Crystal record: Hg5S3Te2 (I-4m2)

This crystal was modelled from Cd5S3Te2 (I-4m2; itself made from CdS by substitution) by replacing Cd by Hg.

VASP relaxed the cell in PBE, with PBE PAW potentials (S, Te, Hg), a 450 eV cutoff, Gaussian smearing of 0.02 eV. A copy was also relaxed with the machine-learned potential PET-OMat-S.

Computing times, on virtual CPUs of a shared server
Method | k-points | One run
PBE (VASP) | 6×6×6 | 4.2 min on 1 CPU
r2SCAN (VASP) | 6×6×6 | 16 min on 4 CPUs
PET-OMat-S | n/a | under 1 s on 1 CPU
One run is the wall time to compute the 10-atom cell from scratch, at fixed geometry with those k-points, plus any analysis of its bands, orbitals and charges, which differs between methods.

The formation energy's elemental references include the S8 molecule.

data_Hg5S3Te2
_symmetry_space_group_name_H-M 'I-4m2'
_symmetry_Int_Tables_number 119
_cell_length_a 4.45
_cell_length_b 4.45
_cell_length_c 31.022
_cell_angle_alpha 90
_cell_angle_beta 90
_cell_angle_gamma 90
loop_
_atom_site_label
_atom_site_fract_x
_atom_site_fract_y
_atom_site_fract_z
S1 0 0.5 0.16
S2 0.5 0 0.25
Hg1 0 0 0
Hg2 0 0 0.3857
Hg3 0 0 0.2052
Te1 0.5 0 0.0571

At 0 K, local-orbital PBEsol+D3(BJ) in the program SIESTA finds a vibration that is very soft or unstable.

Property | Method and value
Formation energy (eV/atom) | PBE gives −0.117, PET-OMat-S gives −0.118
Volume per atom (Å³) | PBE gives 30.71, PET-OMat-S gives 30.71
Bulk modulus (GPa) | PET-OMat-S gives 42
Highest TO phonon at Γ (cm⁻¹) | PET-OMat-S gives 225

It has no band gap in PBE. The force field Stillinger-Weber disagrees on the highest TO phonon at Γ, giving 340 cm⁻¹.